Relaxed structures: Sc4In3N7

In Sc4In3N7, every In atom was replaced by Al, Ga or Y. Each began in the structure of Sc4In3N7, and the atoms and the lattice relaxed within its symmetry.

Sc4In3N7 (C2/m), relaxed in r2SCAN:
{"group": "C2/m", "cell": {"a": 10.71, "b": 3.236, "c": 9.683, "beta": 96.0}, "sites": [["In", "2d", 0, 0.5, 0.5], ["In", "4i", 0.213, 0, 0.3529], ["N", "2a", 0, 0, 0], ["N", "4i", 0.0665, 0.5, 0.2766], ["N", "4i", 0.143, 0, 0.5722], ["N", "4i", 0.2121, 0.5, 0.8635], ["Sc", "4i", 0.0708, 0, 0.7888], ["Sc", "4i", 0.1431, 0.5, 0.0696]]}

Sc4In3N7 (C2/m), relaxed in PBEsol:
{"group": "C2/m", "cell": {"a": 10.658, "b": 3.222, "c": 9.64, "beta": 96.04}, "sites": [["In", "2d", 0, 0.5, 0.5], ["In", "4i", 0.2126, 0, 0.3522], ["N", "2a", 0, 0, 0], ["N", "4i", 0.0656, 0.5, 0.2751], ["N", "4i", 0.1431, 0, 0.5721], ["N", "4i", 0.2119, 0.5, 0.8644], ["Sc", "4i", 0.0709, 0, 0.7894], ["Sc", "4i", 0.1431, 0.5, 0.0695]]}

Sc4In3N7 (C2/m), relaxed in r2SCAN+D3(BJ):
{"group": "C2/m", "cell": {"a": 10.67, "b": 3.224, "c": 9.646, "beta": 96.01}, "sites": [["In", "2d", 0, 0.5, 0.5], ["In", "4i", 0.213, 0, 0.3528], ["N", "2a", 0, 0, 0], ["N", "4i", 0.0664, 0.5, 0.2767], ["N", "4i", 0.143, 0, 0.5722], ["N", "4i", 0.2121, 0.5, 0.8635], ["Sc", "4i", 0.071, 0, 0.7886], ["Sc", "4i", 0.143, 0.5, 0.0696]]}

Sc4Al3N7 (C2/m), relaxed in r2SCAN:
{"group": "C2/m", "cell": {"a": 10.156, "b": 3.082, "c": 9.089, "beta": 94.9}, "sites": [["Al", "2d", 0, 0.5, 0.5], ["Al", "4i", 0.2118, 0, 0.3651], ["N", "2a", 0, 0, 0], ["N", "4i", 0.0764, 0.5, 0.3035], ["N", "4i", 0.1459, 0, 0.5607], ["N", "4i", 0.2166, 0.5, 0.845], ["Sc", "4i", 0.0728, 0, 0.7721], ["Sc", "4i", 0.1422, 0.5, 0.0767]]}

Sc4Al3N7 (C2/m), relaxed in PBEsol:
{"group": "C2/m", "cell": {"a": 10.117, "b": 3.069, "c": 9.059, "beta": 95.05}, "sites": [["Al", "2d", 0, 0.5, 0.5], ["Al", "4i", 0.2128, 0, 0.3642], ["N", "2a", 0, 0, 0], ["N", "4i", 0.0766, 0.5, 0.3021], ["N", "4i", 0.1457, 0, 0.5611], ["N", "4i", 0.2157, 0.5, 0.8463], ["Sc", "4i", 0.0719, 0, 0.7729], ["Sc", "4i", 0.1425, 0.5, 0.0759]]}

Sc4Ga3N7 (C2/m), unstable to distortion according to a learned potential, relaxed in PBEsol:
{"group": "C2/m", "cell": {"a": 10.303, "b": 3.128, "c": 9.117, "beta": 95.03}, "sites": [["Ga", "2d", 0, 0.5, 0.5], ["Ga", "4i", 0.2111, 0, 0.3601], ["N", "2a", 0, 0, 0], ["N", "4i", 0.0713, 0.5, 0.2943], ["N", "4i", 0.1454, 0, 0.5607], ["N", "4i", 0.2151, 0.5, 0.8517], ["Sc", "4i", 0.0737, 0, 0.7741], ["Sc", "4i", 0.1416, 0.5, 0.0744]]}

Sc4Y3N7 (C2/m), relaxed in r2SCAN:
{"group": "C2/m", "cell": {"a": 10.967, "b": 3.316, "c": 9.922, "beta": 95.44}, "sites": [["N", "2a", 0, 0, 0], ["N", "4i", 0.0649, 0.5, 0.2709], ["N", "4i", 0.1424, 0, 0.5792], ["N", "4i", 0.2131, 0.5, 0.867], ["Sc", "4i", 0.0696, 0, 0.7959], ["Sc", "4i", 0.1425, 0.5, 0.0655], ["Y", "2d", 0, 0.5, 0.5], ["Y", "4i", 0.2146, 0, 0.3474]]}

Sc4Y3N7 (C2/m), relaxed in r2SCAN+D3(BJ):
{"group": "C2/m", "cell": {"a": 10.925, "b": 3.304, "c": 9.885, "beta": 95.44}, "sites": [["N", "2a", 0, 0, 0], ["N", "4i", 0.0646, 0.5, 0.271], ["N", "4i", 0.1426, 0, 0.5793], ["N", "4i", 0.2133, 0.5, 0.8669], ["Sc", "4i", 0.0701, 0, 0.7958], ["Sc", "4i", 0.1423, 0.5, 0.0657], ["Y", "2d", 0, 0.5, 0.5], ["Y", "4i", 0.2142, 0, 0.3475]]}

Sc4Y3N7 (C2/m), held on the lattice of Sc4In3N7, relaxed in r2SCAN:
{"group": "C2/m", "cell": {"a": 10.71, "b": 3.236, "c": 9.684, "beta": 96.0}, "sites": [["N", "2a", 0, 0, 0], ["N", "4i", 0.0627, 0.5, 0.2711], ["N", "4i", 0.1432, 0, 0.5795], ["N", "4i", 0.2145, 0.5, 0.8666], ["Sc", "4i", 0.0727, 0, 0.7954], ["Sc", "4i", 0.1415, 0.5, 0.0661], ["Y", "2d", 0, 0.5, 0.5], ["Y", "4i", 0.2121, 0, 0.348]]}

Sc4Y3N7 (C2/m), held on the lattice of Sc4In3N7, relaxed in PBEsol:
{"group": "C2/m", "cell": {"a": 10.658, "b": 3.222, "c": 9.64, "beta": 96.04}, "sites": [["N", "2a", 0, 0, 0], ["N", "4i", 0.0625, 0.5, 0.2712], ["N", "4i", 0.1433, 0, 0.5796], ["N", "4i", 0.2146, 0.5, 0.8665], ["Sc", "4i", 0.0733, 0, 0.7954], ["Sc", "4i", 0.1413, 0.5, 0.0663], ["Y", "2d", 0, 0.5, 0.5], ["Y", "4i", 0.2116, 0, 0.3482]]}
